Monoclinic Sb3GaP4 from first principles

This crystal was modelled from In3GaP4 (Cm; itself made from InP by substitution) by replacing In by Sb.

How was it computed?
Structure relaxed by PBEsol in our DFT code.

Computing times, on virtual CPUs of a shared Intel Xeon (Granite Rapids) server
Method | k-points | One run
PBEsol (our DFT code) | 9×9×5 | 4.7 min on 1 CPU
r2SCAN (VASP) | 9×9×5 | not given
HSE06 (our DFT code) | 5×5×3 | 6.3 min on 2 CPUs
One run is the wall time to compute the 8-atom cell from scratch, at fixed geometry with those k-points, plus any analysis of its bands, orbitals and charges, which differs between methods.

The cell's proportions changed by 84% as it relaxed. The formation energy's elemental references include orthorhombic P.

Where are the atoms?
data_Sb3GaP4
_symmetry_space_group_name_H-M 'Cm'
_symmetry_Int_Tables_number 8
_cell_length_a 13.458
_cell_length_b 3.876
_cell_length_c 6.732
_cell_angle_alpha 90
_cell_angle_beta 104.1
_cell_angle_gamma 90
loop_
_atom_site_label
_atom_site_fract_x
_atom_site_fract_y
_atom_site_fract_z
P1 0.3445 0 0.2011
P2 0.8311 0 0.663
P3 0.0824 0 0.4218
P4 0.5707 0 0.8868
Ga1 0.4925 0 0.5081
Sb1 0.9755 0 0.0218
Sb2 0.7277 0 0.2749
Sb3 0.2256 0 0.7725

Ga has 4 P at 2.43 to 2.51 Å; Sb has 6 P at 2.61 to 3.08 Å.

What is known of its stability?
At 0 K, PBEsol finds no imaginary vibration at the zone centre. In PBEsol it is unstable against its elements.

What does the calculation predict?
Property | PBEsol
Formation energy (eV/atom) | 0.034
Volume per atom (Å³) | 21.29
Bulk modulus (GPa) | 38
Shear modulus (GPa) | 29
Debye temperature from elasticity (K) | 274
Highest TO phonon at Γ (cm⁻¹) | 302

It has no band gap in PBEsol. The machine-learned potential PET-MAD-S 1.6 has no result, as it relaxes the crystal to another structure.